Crystal record: K3YNi2O6 (Pnnm)

The starting structure is that of K3YB2O6 (Pnnm), with B replaced by Ni.

Method
VASP relaxed the atoms and the lattice in PBE+U, with PBE PAW potentials (O, K_sv, Ni_pv, Y_sv), a 520 eV cutoff, Gaussian smearing of 0.05 eV, U = 6.2 eV on Ni d and 3×2×4 k-points along the computed cell's own vectors. r2SCAN was run once at that geometry, with no U, from the same starting spins. The spins are collinear and spin–orbit coupling is left out, so no moment has an orbital part. An atom's moment is the part within a sphere round it, so the atoms' moments needn't add up to the cell's. In a test, such moments on V to Ni lay typically 0.2 to 0.4 μB from measured ordered moments. In a test, a search of spin orders like the one below ended with antiparallel spins for three in four known antiferromagnets, and with parallel ones for seven in eight ferromagnets.

Computing times, on virtual CPUs of a shared Intel Xeon server
Method | k-points | Work | Runs | Total CPU time
PBE+U (VASP) | 3×2×4 | 1 cell of 24 atoms, relaxed | 20 | 14 h
r2SCAN (VASP) | 3×2×4 | 1 cell of 24 atoms, fixed geometry | 1 | 65 min
A total includes any relaxation, mostly from another method's geometry, and further runs for band edges, spin states, other properties or references, whose cells and meshes can differ.

A machine-learned potential finds that the relaxed structure, once disturbed, distorts and gains about 10 meV per atom or more. The PBE+U formation energy is against the pure elements, each relaxed by the same method but with no U on Ni. It includes the fitted corrections of Wang et al. (2021) that the Materials Project uses: −0.687 eV for each O and −2.541 eV for each Ni. In a test on known compounds, such values lay typically 0.05 eV per atom from measured enthalpies, and over 0.18 in one case of ten. It doesn't show whether the crystal is stable against other compounds.

Structure
The crystal is orthorhombic (Pnnm). Its 24-atom cell in POSCAR format:
K3YNi2O6
1.0
7.0903 0 0
0 10.4767 0
0 0 6.0472
O K Ni Y
12 6 4 2
Direct
0.2953 0.0753 0.7452
0.2047 0.5753 0.2452
0.1849 0.3227 0.5
0.7047 0.9247 0.7452
0.2953 0.0753 0.2548
0.7953 0.4247 0.2452
0.2047 0.5753 0.7548
0.7047 0.9247 0.2548
0.7953 0.4247 0.7548
0.3151 0.8227 0
0.6849 0.1773 0
0.8151 0.6773 0.5
0.2297 0.3361 0
0.7703 0.6639 0
0.7297 0.1639 0.5
0.5 0.5 0.5
0.2703 0.8361 0.5
0 0 0
0.7541 0.3358 0
0.2459 0.6642 0
0.7459 0.8358 0.5
0.2541 0.1642 0.5
0.5 0 0
0 0.5 0.5

Spin moments in μB, in the same order of atoms:
PBE+U: 0.26 −0.26 0.30 −0.26 0.26 0.26 −0.26 −0.26 0.26 −0.30 0.30 −0.30 0.00 0.00 0.00 0.00 0.00 0.00 1.94 −1.94 −1.94 1.94 0.00 0.00
r2SCAN: 0.30 −0.30 0.39 −0.30 0.30 0.30 −0.30 −0.30 0.30 −0.39 0.39 −0.39 0.00 0.00 0.00 0.00 0.00 0.00 1.79 −1.79 −1.79 1.79 0.00 0.00

Results
Net spin moment of the 24-atom cell: PBE+U gives 0.00 μB, r2SCAN gives 0.00 μB
Formation energy: PBE+U gives −1.787 eV/atom
Volume: PBE+U gives 18.72 Å³ per atom

In PBE+U the state given has antiparallel spins that cancel, and a gap at the computed k-points. Its spins started with sizes of 1 μB on Ni. The crystal was first relaxed from a start with parallel spins, and two other patterns of signs were then tried at that geometry. The lower lay 16 meV per atom of Ni below the first state, so it was relaxed in its turn and is the one given. The first had parallel spins, with a net moment of 12.00 μB for this cell. An order that wasn't tried may lie lower. The relaxation kept the symmetry of the atoms and their starting spins. Any distortions of under 0.02 Å were then averaged out.